Relaxed structures: ScPdGa4

One point defect at a time was put into ScPdGa4: Pd-on-Ga antisite (6-fold site); Pd vacancy. The perfect cell has 24 atoms. Its lattice was held, and the atoms relaxed.

A neutral Pd-on-Ga antisite (6-fold site) in ScPdGa4 (P21/m), 24-atom cell, relaxed in r2SCAN:
{"group": "P-1", "cell": {"a": 7.758, "b": 7.812, "c": 7.812, "alpha": 116.49, "beta": 97.96, "gamma": 97.96}, "sites": [["Ga", "1g", 0, 0.5, 0.5], ["Ga", "2i", 0.002, 0.2504, 0.7505], ["Ga", "2i", 0.1127, 0.1528, 0.3807], ["Ga", "2i", 0.113, 0.6752, 0.9038], ["Ga", "2i", 0.3434, 0.0644, 0.1054], ["Ga", "2i", 0.3489, 0.565, 0.611], ["Ga", "2i", 0.3499, 0.3617, 0.8138], ["Ga", "2i", 0.3525, 0.8626, 0.314], ["Pd", "1a", 0, 0, 0], ["Pd", "2i", 0.4432, 0.2368, 0.4857], ["Pd", "2i", 0.4434, 0.735, 0.9855], ["Sc", "2i", 0.2537, 0.4442, 0.1871], ["Sc", "2i", 0.2545, 0.9411, 0.683]]}

A neutral Pd-on-Ga antisite (6-fold site) in ScPdGa4 (P21/m), 24-atom cell, relaxed in PBEsol:
{"group": "P-1", "cell": {"a": 7.741, "b": 7.741, "c": 7.744, "alpha": 98.03, "beta": 98.03, "gamma": 115.9}, "sites": [["Ga", "1e", 0.5, 0.5, 0], ["Ga", "2i", 0.0652, 0.1045, 0.3424], ["Ga", "2i", 0.1383, 0.6855, 0.6477], ["Ga", "2i", 0.1521, 0.3808, 0.1103], ["Ga", "2i", 0.2511, 0.7498, 0.0022], ["Ga", "2i", 0.3261, 0.0968, 0.8893], ["Ga", "2i", 0.3612, 0.8146, 0.3503], ["Ga", "2i", 0.4343, 0.39, 0.6513], ["Pd", "1a", 0, 0, 0], ["Pd", "2i", 0.2359, 0.4847, 0.4403], ["Pd", "2i", 0.2651, 0.0153, 0.5593], ["Sc", "2i", 0.0578, 0.3164, 0.7438], ["Sc", "2i", 0.4445, 0.187, 0.2553]]}

A neutral Pd vacancy in ScPdGa4 (P21/m), 24-atom cell, relaxed in r2SCAN:
23
Lattice="-2.0113 0 7.4932 4.1118 -6.6429 -0.017 4.1118 6.6429 -0.017" pbc="T T T"
Ga 4.129 -3.337 0.024
Ga 0.018 0.016 0.041
Ga 6.136 1.661 0.859
Ga 2.069 1.661 1.162
Sc 2.066 -1.809 1.833
Sc 6.177 -1.512 1.816
Ga 3.988 0.371 2.595
Ga 3.988 2.95 2.595
Ga 4.262 -3.69 2.658
Ga 0.15 0.369 2.675
Pd 6.184 1.661 3.324
Pd 0.03 -1.692 4.125
Pd 4.142 -1.629 4.108
Ga 2.072 -0.148 4.624
Ga 2.072 3.469 4.624
Ga 2.105 -2.989 4.887
Ga 6.217 -0.333 4.87
Sc 4.119 1.661 5.615
Sc 0.057 1.661 5.728
Ga 4.155 -1.714 6.576
Ga 0.044 -1.607 6.593
Ga 2.091 -0.043 7.443
Ga 2.091 3.364 7.443

A neutral Pd vacancy in ScPdGa4 (P21/m), 24-atom cell, relaxed in PBEsol:
23
Lattice="-2.0087 0 7.4786 4.1077 -6.5607 -0.0166 4.1077 6.5607 -0.0166" pbc="T T T"
Ga 4.132 -3.291 0.028
Ga 0.024 0.011 0.044
Ga 6.135 1.64 0.852
Ga 2.067 1.64 1.167
Sc 2.063 -1.773 1.834
Sc 6.171 -1.508 1.817
Ga 3.994 0.356 2.585
Ga 3.994 2.924 2.585
Ga 4.244 -3.636 2.654
Ga 0.136 0.355 2.67
Pd 6.174 1.64 3.309
Pd 0.031 -1.673 4.132
Pd 4.139 -1.607 4.115
Ga 2.07 -0.11 4.602
Ga 2.07 3.39 4.602
Ga 2.106 -2.95 4.879
Ga 6.213 -0.33 4.862
Sc 4.134 1.64 5.605
Sc 0.042 1.64 5.72
Ga 4.152 -1.674 6.572
Ga 0.045 -1.606 6.588
Ga 2.084 -0.032 7.418
Ga 2.084 3.312 7.418
